Relaxed structures: InGaZnO4

In InGaZnO4, one In atom in 4 was replaced by Ca or Sr. All runs used one cell of 28 atoms, in which the atoms and the lattice relaxed.

Ca substituting for In in InGaZnO4 (R3m), 1 in 4, spin-polarized, relaxed in r2SCAN (VASP):
{"group": "R3m", "cell": {"a": 6.729, "c": 25.396}, "sites": [["Ca", "3a", 0, 0, 0.2151], ["Ga", "3a", 0, 0, 0.4299], ["Ga", "9b", 0.0004, 0.5002, 0.4323], ["In", "9b", 0.1668, 0.3336, 0.5501], ["O", "3a", 0, 0, 0.0999], ["O", "3a", 0, 0, 0.3518], ["O", "3a", 0, 0, 0.5053], ["O", "3a", 0, 0, 0.9246], ["O", "9b", 0.0026, 0.5013, 0.0924], ["O", "9b", 0.0219, 0.5109, 0.5062], ["O", "9b", 0.1687, 0.3373, 0.6884], ["O", "9b", 0.1761, 0.3521, 0.2584], ["Zn", "3a", 0, 0, 0.0008], ["Zn", "9b", 0.1685, 0.337, 0.3346]]}

Ca substituting for In in InGaZnO4 (R3m), 1 in 4, spin-polarized, relaxed in PBEsol (VASP):
{"group": "R3m", "cell": {"a": 6.724, "c": 25.383}, "sites": [["Ca", "3a", 0, 0, 0.2153], ["Ga", "3a", 0, 0, 0.43], ["Ga", "9b", 0.0007, 0.5004, 0.4323], ["In", "9b", 0.0001, 0.5, 0.2168], ["O", "3a", 0, 0, 0.0996], ["O", "3a", 0, 0, 0.3518], ["O", "3a", 0, 0, 0.5055], ["O", "3a", 0, 0, 0.9245], ["O", "9b", 0.0026, 0.5013, 0.0924], ["O", "9b", 0.0204, 0.5102, 0.5063], ["O", "9b", 0.1687, 0.3373, 0.6883], ["O", "9b", 0.1754, 0.3507, 0.2583], ["Zn", "3a", 0, 0, 0.0009], ["Zn", "9b", 0.1684, 0.3367, 0.3345]]}

Sr substituting for In in InGaZnO4 (R3m), 1 in 4, spin-polarized, relaxed in r2SCAN (VASP):
{"group": "R3m", "cell": {"a": 6.797, "c": 25.324}, "sites": [["Ga", "3a", 0, 0, 0.4291], ["Ga", "9b", 0.0007, 0.5004, 0.4319], ["In", "9b", 0.1667, 0.3334, 0.5502], ["O", "3a", 0, 0, 0.1015], ["O", "3a", 0, 0, 0.3503], ["O", "3a", 0, 0, 0.5045], ["O", "3a", 0, 0, 0.9246], ["O", "9b", 0.0042, 0.5021, 0.0909], ["O", "9b", 0.0343, 0.5171, 0.5054], ["O", "9b", 0.1698, 0.3396, 0.6886], ["O", "9b", 0.1832, 0.3664, 0.2596], ["Sr", "3a", 0, 0, 0.2164], ["Zn", "3a", 0, 0, 0.0009], ["Zn", "9b", 0.1695, 0.339, 0.3357]]}

Sr substituting for In in InGaZnO4 (R3m), 1 in 4, spin-polarized, relaxed in PBEsol (VASP):
{"group": "R3m", "cell": {"a": 6.793, "c": 25.298}, "sites": [["Ga", "3a", 0, 0, 0.429], ["Ga", "9b", 0.0007, 0.5003, 0.432], ["In", "9b", 0.0003, 0.5001, 0.2169], ["O", "3a", 0, 0, 0.1017], ["O", "3a", 0, 0, 0.3502], ["O", "3a", 0, 0, 0.5046], ["O", "3a", 0, 0, 0.9244], ["O", "9b", 0.0041, 0.502, 0.0909], ["O", "9b", 0.0334, 0.5167, 0.5055], ["O", "9b", 0.17, 0.34, 0.6885], ["O", "9b", 0.1827, 0.3654, 0.2595], ["Sr", "3a", 0, 0, 0.2165], ["Zn", "3a", 0, 0, 0.0009], ["Zn", "9b", 0.1695, 0.339, 0.3357]]}
